Hexagonal Mg4RhPdGe2 from first principles

This crystal was built from Mg4PtPdGe2 (P-6m2) by replacing Pt by Rh.

How was it computed?
The geometry is from r2SCAN (VASP, 500 eV cutoff) under symmetry constraints. Values from the machine-learned potential PET-OMat-S follow a separate relaxation.

Computing times, on virtual CPUs of a shared AMD EPYC server
Method | k-points | One run
r2SCAN (VASP) | 11×11×5 | not given
r2SCAN (GPAW) | 11×11×5 | 2.5 min on 8 CPUs
LAK (VASP) | 11×11×5 | not given
PET-OMat-S | n/a | under 1 s on 1 CPU
PBEsol+DMFT (w2dynamics) | 10×10×4 | not given
One run is the wall time to compute the 8-atom cell from scratch, at fixed geometry with those k-points, plus any analysis of its bands, orbitals and charges, which differs between methods. DMFT's k-points and times are for primitive cells, which can have fewer atoms, and one run covers its bands and all the iterations of its loop.

The density of states is a broadened average over interpolated bands, and can be 20% or more from the value at the Fermi level itself.

Where are the atoms?
The crystal is hexagonal (P-6m2). Its primitive cell in POSCAR format:
Mg4RhPdGe2
1.0
4.32 0 0
-2.16 3.7412 0
0 0 8.6509
Mg Ge Pd Rh
4 2 1 1
Direct
0 0 0.3378
0 0 0.6622
0.3333 0.6667 0.1694
0.3333 0.6667 0.8306
0.6667 0.3333 0
0.6667 0.3333 0.5
0 0 0
0.3333 0.6667 0.5

What is known of its stability?
At 0 K, PET-OMat-S finds no imaginary vibration in a supercell of 32 atoms.

What does the calculation predict?
Method | Formation energy (eV/atom) | Volume per atom (Å³) | Bulk modulus (GPa) | Density of states at E_F (states/eV per atom)
r2SCAN | −0.500 | 17.48 | n/a | 0.17
PET-OMat-S | −0.464 | 17.93 | 82 | n/a

It has no band gap in r2SCAN. Dynamical mean-field theory (PBEsol+DMFT in w2dynamics; U = 4.5 eV and J = 0.67 eV on Rh d) describes the paramagnet at 600 K. Such results depend on U and J. The paramagnet is a Fermi liquid. It has a mass enhancement of 1.0 and no large unscreened d moment.